Relaxed structures: ZrTa2C3

Films of ZrTa2C3 with (100) faces were cut to different thicknesses. Each has the bulk's composition, and bare surfaces. Indices refer to the conventional cell of the ordered crystal (P21/m). On the cubic axes of the simpler crystal in which Zr and Ta aren't told apart, (100) is of the type {211}. The in-plane lattice was held at the bulk's, and all atoms relaxed.

ZrTa2C3 (P21/m), relaxed in PBEsol:
{"group": "P2_1/m", "cell": {"a": 5.531, "b": 3.185, "c": 7.803, "beta": 90.12}, "sites": [["C", "2e", 0.0898, 0.75, 0.1596], ["C", "2e", 0.2637, 0.25, 0.4963], ["C", "2e", 0.4227, 0.75, 0.8367], ["Ta", "2e", 0.2511, 0.25, 0.9975], ["Ta", "2e", 0.4171, 0.75, 0.3296], ["Zr", "2e", 0.084, 0.75, 0.6677]]}

The (100) surface of ZrTa2C3 (P21/m), 5.5 Å film, relaxed in PBEsol:
12
Lattice="3.1852 0 0 0 7.803 0 0 0 17.6018" pbc="T T F"
Zr 0.796 2.612 6.665
C 0.796 6.599 6.709
C 2.389 3.862 7.447
Ta 2.389 7.661 7.47
Ta 0.796 5.214 8.221
C 0.796 1.307 8.367
C 2.389 6.508 9.235
Ta 2.389 2.601 9.381
Ta 0.796 0.154 10.131
C 0.796 3.953 10.155
C 2.389 1.216 10.892
Zr 2.389 5.203 10.937

The (100) surface of ZrTa2C3 (P21/m), 11.1 Å film, relaxed in PBEsol:
24
Lattice="3.1852 0 0 0 7.803 0 0 0 23.1325" pbc="T T F"
Zr 0.796 2.629 6.646
C 0.796 6.598 6.718
C 2.389 3.864 7.446
Ta 2.389 7.68 7.465
Ta 0.796 5.216 8.252
C 0.796 1.305 8.354
C 2.389 6.54 9.216
Ta 2.389 2.553 9.321
C 0.796 3.862 10.113
Ta 0.796 0.006 10.18
C 2.389 1.263 11.087
Zr 2.389 5.217 11.053
C 0.796 6.564 12.046
Zr 0.796 2.61 12.079
Ta 2.389 0.018 12.952
C 2.389 3.964 13.02
Ta 0.796 5.274 13.811
C 0.796 1.287 13.916
C 2.389 6.522 14.779
Ta 2.389 2.611 14.88
Ta 0.796 0.147 15.668
C 0.796 3.962 15.686
C 2.389 1.229 16.414
Zr 2.389 5.197 16.486

The (100) surface of ZrTa2C3 (P21/m), 16.6 Å film, relaxed in PBEsol:
36
Lattice="3.1852 0 0 0 7.803 0 0 0 28.6632" pbc="T T F"
Zr 0.796 2.63 6.65
C 0.796 6.595 6.726
C 2.389 3.867 7.445
Ta 2.389 7.672 7.476
Ta 0.796 5.207 8.263
C 0.796 1.305 8.352
C 2.389 6.533 9.223
Ta 2.389 2.545 9.32
C 0.796 3.875 10.109
Ta 0.796 7.802 10.183
C 2.389 1.253 11.084
Zr 2.389 5.215 11.078
Zr 0.796 2.61 12.051
C 0.796 6.559 12.06
Ta 2.389 0.033 12.938
C 2.389 3.952 13.028
C 0.796 1.28 13.911
Ta 0.796 5.248 13.859
Ta 2.389 2.59 14.805
C 2.389 6.558 14.752
C 0.796 3.887 15.635
Ta 0.796 0.002 15.725
C 2.389 1.28 16.603
Zr 2.389 5.228 16.612
Zr 0.796 2.623 17.585
C 0.796 6.585 17.579
Ta 2.389 0.036 18.48
C 2.389 3.963 18.554
Ta 0.796 5.294 19.343
C 0.796 1.305 19.44
C 2.389 6.534 20.311
Ta 2.389 2.632 20.4
Ta 0.796 0.166 21.187
C 0.796 3.972 21.218
C 2.389 1.244 21.937
Zr 2.389 5.209 22.013
